Relaxed structures: YPtAg

In YPtAg, a fraction x of the Y atoms was replaced by Sc. Every composition used one cell of 12 atoms with 4 of these sites, and the atoms and the lattice relaxed.

YPtAg (P21/m), relaxed in r2SCAN:
{"group": "P2_1/m", "cell": {"a": 4.526, "b": 5.617, "c": 5.318, "beta": 115.15}, "sites": [["Ag", "2a", 0, 0, 0], ["Pt", "2e", 0.3853, 0.75, 0.7702], ["Y", "2e", 0.3035, 0.25, 0.6074]]}

YPtAg (P21/m), relaxed in PBEsol:
{"group": "P2_1/m", "cell": {"a": 4.491, "b": 5.551, "c": 5.262, "beta": 115.23}, "sites": [["Ag", "2a", 0, 0, 0], ["Pt", "2e", 0.3875, 0.75, 0.7746], ["Y", "2e", 0.3032, 0.25, 0.6068]]}

YPtAg (P21/m), relaxed in HSE06:
{"group": "P2_1/m", "cell": {"a": 4.566, "b": 5.627, "c": 5.31, "beta": 115.45}, "sites": [["Ag", "2a", 0, 0, 0], ["Pt", "2e", 0.3855, 0.75, 0.7705], ["Y", "2e", 0.3035, 0.25, 0.6075]]}

Y3ScPt4Ag4 (Cm), relaxed in PBEsol:
{"group": "Cm", "cell": {"a": 8.983, "b": 11.0, "c": 5.187, "beta": 115.74}, "sites": [["Ag", "4b", 0.3732, 0.1241, 0.0005], ["Ag", "4b", 0.3775, 0.3756, 0.0012], ["Pt", "2a", 0.06, 0, 0.755], ["Pt", "2a", 0.0733, 0.5, 0.7824], ["Pt", "4b", 0.1823, 0.2587, 0.2285], ["Sc", "2a", 0.2224, 0.5, 0.402], ["Y", "2a", 0.2239, 0, 0.3852], ["Y", "4b", 0.0272, 0.2502, 0.6074]]}

Y3ScPt4Ag4 (Cm), relaxed in HSE06:
{"group": "Cm", "cell": {"a": 9.135, "b": 11.132, "c": 5.234, "beta": 115.92}, "sites": [["Ag", "4b", 0.3737, 0.124, 0.0009], ["Ag", "4b", 0.3772, 0.3756, 0.0015], ["Pt", "2a", 0.0587, 0, 0.7516], ["Pt", "2a", 0.0722, 0.5, 0.7765], ["Pt", "4b", 0.1833, 0.2589, 0.2323], ["Sc", "2a", 0.2223, 0.5, 0.401], ["Y", "2a", 0.2234, 0, 0.3842], ["Y", "4b", 0.0275, 0.2502, 0.6086]]}

YScPt2Ag2 (Pm), relaxed in r2SCAN:
{"group": "Pm", "cell": {"a": 4.498, "b": 5.523, "c": 5.164, "beta": 115.81}, "sites": [["Ag", "2c", 0.9979, 0.254, 0.9958], ["Pt", "1a", 0.3832, 0, 0.7668], ["Pt", "1b", 0.6219, 0.5, 0.2433], ["Sc", "1b", 0.3038, 0.5, 0.6068], ["Y", "1a", 0.6954, 0, 0.3915]]}

YScPt2Ag2 (Pm), relaxed in PBEsol:
{"group": "Pm", "cell": {"a": 4.474, "b": 5.467, "c": 5.104, "beta": 115.98}, "sites": [["Ag", "2c", 0.9982, 0.2536, 0.9964], ["Pt", "1a", 0.3843, 0, 0.7689], ["Pt", "1b", 0.6196, 0.5, 0.2389], ["Sc", "1b", 0.3042, 0.5, 0.6079], ["Y", "1a", 0.6955, 0, 0.3916]]}

YScPt2Ag2 (Pm), relaxed in HSE06:
{"group": "Pm", "cell": {"a": 4.539, "b": 5.538, "c": 5.149, "beta": 116.11}, "sites": [["Ag", "2c", 0.9979, 0.2539, 0.9958], ["Pt", "1a", 0.3829, 0, 0.7662], ["Pt", "1b", 0.6218, 0.5, 0.2432], ["Sc", "1b", 0.3045, 0.5, 0.6083], ["Y", "1a", 0.695, 0, 0.3907]]}

YSc3Pt4Ag4 (Cm), relaxed in PBEsol:
{"group": "Cm", "cell": {"a": 8.989, "b": 10.851, "c": 4.988, "beta": 116.86}, "sites": [["Ag", "4b", 0.1232, 0.1261, 0.0017], ["Ag", "4b", 0.1276, 0.374, 0.0034], ["Pt", "2a", 0.4282, 0, 0.225], ["Pt", "2a", 0.4448, 0.5, 0.2614], ["Pt", "4b", 0.3128, 0.2418, 0.7525], ["Sc", "2a", 0.2811, 0, 0.6035], ["Sc", "4b", 0.4712, 0.2499, 0.3869], ["Y", "2a", 0.2763, 0.5, 0.6211]]}

YSc3Pt4Ag4 (Cm), relaxed in HSE06:
{"group": "Cm", "cell": {"a": 9.12, "b": 10.994, "c": 5.027, "beta": 116.96}, "sites": [["Ag", "4b", 0.1237, 0.1262, 0.0022], ["Ag", "4b", 0.1272, 0.374, 0.003], ["Pt", "2a", 0.429, 0, 0.2293], ["Pt", "2a", 0.4455, 0.5, 0.2626], ["Pt", "4b", 0.312, 0.2418, 0.7494], ["Sc", "2a", 0.281, 0, 0.6052], ["Sc", "4b", 0.4709, 0.2498, 0.3859], ["Y", "2a", 0.2769, 0.5, 0.6217]]}

ScPtAg (P21/m), relaxed in r2SCAN:
{"group": "P2_1/m", "cell": {"a": 4.52, "b": 5.46, "c": 4.911, "beta": 117.34}, "sites": [["Ag", "2a", 0, 0, 0], ["Pt", "2e", 0.3708, 0.25, 0.7422], ["Sc", "2e", 0.3093, 0.75, 0.6181]]}

ScPtAg (P21/m), relaxed in PBEsol:
{"group": "P2_1/m", "cell": {"a": 4.498, "b": 5.413, "c": 4.855, "beta": 117.55}, "sites": [["Ag", "2a", 0, 0, 0], ["Pt", "2e", 0.3703, 0.25, 0.7409], ["Sc", "2e", 0.3105, 0.75, 0.6204]]}

ScPtAg (P21/m), relaxed in HSE06:
{"group": "P2_1/m", "cell": {"a": 4.555, "b": 5.498, "c": 4.889, "beta": 117.65}, "sites": [["Ag", "2a", 0, 0, 0], ["Pt", "2e", 0.3689, 0.25, 0.7382], ["Sc", "2e", 0.311, 0.75, 0.6219]]}
